Relaxed structures: ScPd6Sn2

Films of ScPd6Sn2 with (10-10) faces were cut to different thicknesses. Each has the bulk's composition, and bare surfaces. Indices refer to the conventional cell of the ordered crystal (P-62m). The in-plane lattice was held at the bulk's, and all atoms relaxed.

The (10-10) surface of ScPd6Sn2 (P-62m), 6.5 Å film, relaxed in r2SCAN:
9
Lattice="7.4841 0 0 0 3.1142 0 0 0 17.6644" pbc="T T F"
Pd 5.122 0 6.602
Sn 7.455 1.557 6.666
Pd 2.697 1.557 6.902
Pd 1.007 0 8.832
Sc 3.682 0 8.832
Pd 5.926 1.557 8.832
Pd 2.697 1.557 10.762
Sn 7.455 1.557 10.999
Pd 5.122 0 11.062

The (10-10) surface of ScPd6Sn2 (P-62m), 6.5 Å film, relaxed in PBEsol:
9
Lattice="7.4595 0 0 0 3.0591 0 0 0 17.6644" pbc="T T F"
Pd 5.089 0 6.615
Sn 7.434 1.53 6.665
Pd 2.682 1.53 6.906
Pd 1.015 0 8.832
Sc 3.677 0 8.832
Pd 5.925 1.53 8.832
Pd 2.682 1.53 10.758
Pd 5.089 0 11.049
Sn 7.434 1.53 11

The (10-10) surface of ScPd6Sn2 (P-62m), 12.9 Å film, relaxed in r2SCAN:
18
Lattice="7.4841 0 0 0 3.1142 0 0 0 24.1247" pbc="T T F"
Pd 5.15 0 6.622
Sn 7.455 1.557 6.646
Pd 2.689 1.557 6.909
Pd 1.019 0 8.827
Sc 3.706 0 8.789
Pd 5.913 1.557 8.877
Pd 2.655 1.557 10.721
Sn 0.007 1.557 10.97
Pd 5.084 0 11.196
Pd 1.342 0 12.928
Sn 3.749 1.557 13.155
Pd 6.397 1.557 13.403
Pd 2.171 1.557 15.247
Pd 4.761 0 15.298
Sc 7.448 0 15.335
Pd 6.431 1.557 17.216
Pd 1.408 0 17.503
Sn 3.713 1.557 17.478

The (10-10) surface of ScPd6Sn2 (P-62m), 12.9 Å film, relaxed in PBEsol:
18
Lattice="7.4595 0 0 0 3.0591 0 0 0 24.1247" pbc="T T F"
Pd 5.111 0 6.639
Sn 7.431 1.53 6.652
Pd 2.674 1.53 6.917
Pd 1.024 0 8.833
Sc 3.698 0 8.802
Pd 5.911 1.53 8.88
Pd 2.641 1.53 10.736
Sn 0.008 1.53 10.973
Pd 5.069 0 11.189
Pd 1.339 0 12.936
Sn 3.738 1.53 13.152
Pd 6.371 1.53 13.388
Pd 2.182 1.53 15.244
Pd 4.754 0 15.291
Sc 7.428 0 15.323
Pd 6.404 1.53 17.208
Pd 1.382 0 17.485
Sn 3.702 1.53 17.473

The (10-10) surface of ScPd6Sn2 (P-62m), 19.4 Å film, relaxed in r2SCAN:
27
Lattice="7.4841 0 0 0 3.1142 0 0 0 30.585" pbc="T T F"
Pd 5.141 0 6.606
Sn 7.448 1.557 6.626
Pd 2.684 1.557 6.893
Pd 1.014 0 8.807
Sc 3.7 0 8.779
Pd 5.91 1.557 8.862
Pd 2.647 1.557 10.71
Sn 0.002 1.557 10.959
Pd 5.081 0 11.183
Pd 1.361 0 12.942
Sn 3.754 1.557 13.14
Pd 6.407 1.557 13.398
Sc 0.012 0 15.293
Pd 4.789 0 15.293
Pd 2.194 1.557 15.293
Pd 6.407 1.557 17.187
Sn 3.754 1.557 17.445
Pd 1.361 0 17.643
Pd 5.081 0 19.402
Sn 0.002 1.557 19.626
Pd 2.647 1.557 19.875
Pd 5.91 1.557 21.723
Pd 1.014 0 21.778
Sc 3.7 0 21.806
Pd 2.684 1.557 23.692
Pd 5.141 0 23.979
Sn 7.448 1.557 23.959

The (10-10) surface of ScPd6Sn2 (P-62m), 19.4 Å film, relaxed in PBEsol:
27
Lattice="7.4595 0 0 0 3.0591 0 0 0 30.585" pbc="T T F"
Pd 5.104 0 6.636
Sn 7.426 1.53 6.644
Pd 2.67 1.53 6.915
Pd 1.019 0 8.827
Sc 3.694 0 8.803
Pd 5.909 1.53 8.877
Pd 2.634 1.53 10.733
Sn 0.004 1.53 10.975
Pd 5.064 0 11.186
Pd 1.353 0 12.956
Sn 3.739 1.53 13.145
Pd 6.377 1.53 13.392
Sc 0.009 0 15.293
Pd 4.778 0 15.293
Pd 2.198 1.53 15.293
Pd 6.377 1.53 17.193
Sn 3.739 1.53 17.44
Pd 1.353 0 17.629
Pd 5.064 0 19.399
Sn 0.004 1.53 19.61
Pd 2.634 1.53 19.852
Pd 5.909 1.53 21.708
Pd 1.019 0 21.758
Sc 3.694 0 21.782
Pd 2.67 1.53 23.671
Pd 5.104 0 23.949
Sn 7.426 1.53 23.941
